Relaxed structures: Pd3Al

In Pd3Al, one Al atom in 8 was replaced by Ge, Sn or Pb. All runs used one cell of 32 atoms, in which the atoms and the lattice relaxed.

Pd3Al (I4/mcm), relaxed in PBEsol:
{"group": "I4/mcm", "cell": {"a": 5.336, "c": 8.03}, "sites": [["Al", "4b", 0, 0.5, 0.25], ["Pd", "4a", 0, 0, 0.25], ["Pd", "8h", 0.2001, 0.2999, 0.5]]}

Pd3Al (I4/mcm), relaxed in HSE06:
{"group": "I4/mcm", "cell": {"a": 5.368, "c": 8.087}, "sites": [["Al", "4b", 0, 0.5, 0.25], ["Pd", "4a", 0, 0, 0.25], ["Pd", "8h", 0.195, 0.305, 0.5]]}

Ge substituting for Al in Pd3Al (I4/mcm), 1 in 8, relaxed in r2SCAN:
{"group": "I-4m2", "cell": {"a": 7.604, "c": 16.15}, "sites": [["Al", "2a", 0, 0, 0], ["Al", "2b", 0, 0, 0.5], ["Al", "2d", 0, 0.5, 0.75], ["Al", "4e", 0, 0, 0.2492], ["Al", "4f", 0, 0.5, 0.5003], ["Ge", "2c", 0, 0.5, 0.25], ["Pd", "8g", 0.2482, 0.2482, 0.5], ["Pd", "8h", 0.2498, 0.2502, 0.25], ["Pd", "8i", 0, 0.1954, 0.1233], ["Pd", "8i", 0, 0.1966, 0.6257], ["Pd", "8i", 0, 0.3032, 0.875], ["Pd", "8i", 0, 0.3041, 0.3742]]}

Ge substituting for Al in Pd3Al (I4/mcm), 1 in 8, relaxed in PBEsol:
{"group": "I-4m2", "cell": {"a": 7.557, "c": 16.049}, "sites": [["Al", "2a", 0, 0, 0], ["Al", "2b", 0, 0, 0.5], ["Al", "2d", 0, 0.5, 0.75], ["Al", "4e", 0, 0, 0.2493], ["Al", "4f", 0, 0.5, 0.5005], ["Ge", "2c", 0, 0.5, 0.25], ["Pd", "8g", 0.2487, 0.2487, 0.5], ["Pd", "8h", 0.2493, 0.2507, 0.25], ["Pd", "8i", 0, 0.1984, 0.1235], ["Pd", "8i", 0, 0.1996, 0.6256], ["Pd", "8i", 0, 0.3002, 0.8748], ["Pd", "8i", 0, 0.3015, 0.3744]]}

Ge substituting for Al in Pd3Al (I4/mcm), 1 in 8, relaxed in HSE06:
{"group": "I-4m2", "cell": {"a": 7.607, "c": 16.137}, "sites": [["Al", "2a", 0, 0, 0], ["Al", "2b", 0, 0, 0.5], ["Al", "2d", 0, 0.5, 0.75], ["Al", "4e", 0, 0, 0.2492], ["Al", "4f", 0, 0.5, 0.5005], ["Ge", "2c", 0, 0.5, 0.25], ["Pd", "8g", 0.2482, 0.2482, 0.5], ["Pd", "8h", 0.2492, 0.2508, 0.25], ["Pd", "8i", 0, 0.1939, 0.1235], ["Pd", "8i", 0, 0.1949, 0.6258], ["Pd", "8i", 0, 0.3048, 0.8748], ["Pd", "8i", 0, 0.306, 0.3743]]}

Sn substituting for Al in Pd3Al (I4/mcm), 1 in 8, relaxed in r2SCAN:
{"group": "I-4m2", "cell": {"a": 7.633, "c": 16.217}, "sites": [["Al", "2a", 0, 0, 0], ["Al", "2b", 0, 0, 0.5], ["Al", "2d", 0, 0.5, 0.75], ["Al", "4e", 0, 0, 0.2514], ["Al", "4f", 0, 0.5, 0.5014], ["Pd", "8g", 0.2469, 0.2469, 0], ["Pd", "8h", 0.2449, 0.2551, 0.75], ["Pd", "8i", 0, 0.1965, 0.1255], ["Pd", "8i", 0, 0.1999, 0.6236], ["Pd", "8i", 0, 0.2963, 0.3797], ["Pd", "8i", 0, 0.3019, 0.8752], ["Sn", "2c", 0, 0.5, 0.25]]}

Sn substituting for Al in Pd3Al (I4/mcm), 1 in 8, relaxed in PBEsol:
{"group": "I-4m2", "cell": {"a": 7.593, "c": 16.082}, "sites": [["Al", "2a", 0, 0, 0], ["Al", "2b", 0, 0, 0.5], ["Al", "2d", 0, 0.5, 0.75], ["Al", "4e", 0, 0, 0.2513], ["Al", "4f", 0, 0.5, 0.501], ["Pd", "8g", 0.2474, 0.2474, 0], ["Pd", "8h", 0.2452, 0.2548, 0.75], ["Pd", "8i", 0, 0.2003, 0.1253], ["Pd", "8i", 0, 0.2038, 0.6237], ["Pd", "8i", 0, 0.2924, 0.3792], ["Pd", "8i", 0, 0.2982, 0.8753], ["Sn", "2c", 0, 0.5, 0.25]]}

Sn substituting for Al in Pd3Al (I4/mcm), 1 in 8, relaxed in HSE06:
{"group": "I-4m2", "cell": {"a": 7.635, "c": 16.212}, "sites": [["Al", "2a", 0, 0, 0], ["Al", "2b", 0, 0, 0.5], ["Al", "2d", 0, 0.5, 0.75], ["Al", "4e", 0, 0, 0.2515], ["Al", "4f", 0, 0.5, 0.5016], ["Pd", "8g", 0.2463, 0.2463, 0], ["Pd", "8h", 0.2453, 0.2547, 0.75], ["Pd", "8i", 0, 0.1947, 0.1259], ["Pd", "8i", 0, 0.1979, 0.6235], ["Pd", "8i", 0, 0.2985, 0.3799], ["Pd", "8i", 0, 0.3039, 0.875], ["Sn", "2c", 0, 0.5, 0.25]]}

Pb substituting for Al in Pd3Al (I4/mcm), 1 in 8, relaxed in r2SCAN:
{"group": "I-4m2", "cell": {"a": 7.649, "c": 16.273}, "sites": [["Al", "2a", 0, 0, 0], ["Al", "2b", 0, 0, 0.5], ["Al", "2d", 0, 0.5, 0.75], ["Al", "4e", 0, 0, 0.2521], ["Al", "4f", 0, 0.5, 0.5018], ["Pb", "2c", 0, 0.5, 0.25], ["Pd", "8g", 0.2448, 0.2448, 0], ["Pd", "8h", 0.2409, 0.2591, 0.75], ["Pd", "8i", 0, 0.1959, 0.1257], ["Pd", "8i", 0, 0.2009, 0.6228], ["Pd", "8i", 0, 0.2931, 0.3824], ["Pd", "8i", 0, 0.3017, 0.8756]]}

Pb substituting for Al in Pd3Al (I4/mcm), 1 in 8, relaxed in PBEsol:
{"group": "I-4m2", "cell": {"a": 7.611, "c": 16.114}, "sites": [["Al", "2a", 0, 0, 0], ["Al", "2b", 0, 0, 0.5], ["Al", "2d", 0, 0.5, 0.75], ["Al", "4e", 0, 0, 0.252], ["Al", "4f", 0, 0.5, 0.5011], ["Pb", "2c", 0, 0.5, 0.25], ["Pd", "8g", 0.2458, 0.2458, 0], ["Pd", "8h", 0.2417, 0.2583, 0.75], ["Pd", "8i", 0, 0.2001, 0.1254], ["Pd", "8i", 0, 0.2055, 0.623], ["Pd", "8i", 0, 0.2886, 0.3814], ["Pd", "8i", 0, 0.2976, 0.8757]]}

Pb substituting for Al in Pd3Al (I4/mcm), 1 in 8, relaxed in HSE06:
{"group": "I-4m2", "cell": {"a": 7.649, "c": 16.27}, "sites": [["Al", "2a", 0, 0, 0], ["Al", "2b", 0, 0, 0.5], ["Al", "2d", 0, 0.5, 0.75], ["Al", "4e", 0, 0, 0.2524], ["Al", "4f", 0, 0.5, 0.5021], ["Pb", "2c", 0, 0.5, 0.25], ["Pd", "8g", 0.244, 0.244, 0], ["Pd", "8h", 0.2414, 0.2586, 0.75], ["Pd", "8i", 0, 0.194, 0.1263], ["Pd", "8i", 0, 0.1988, 0.6226], ["Pd", "8i", 0, 0.2957, 0.3826], ["Pd", "8i", 0, 0.3037, 0.8754]]}
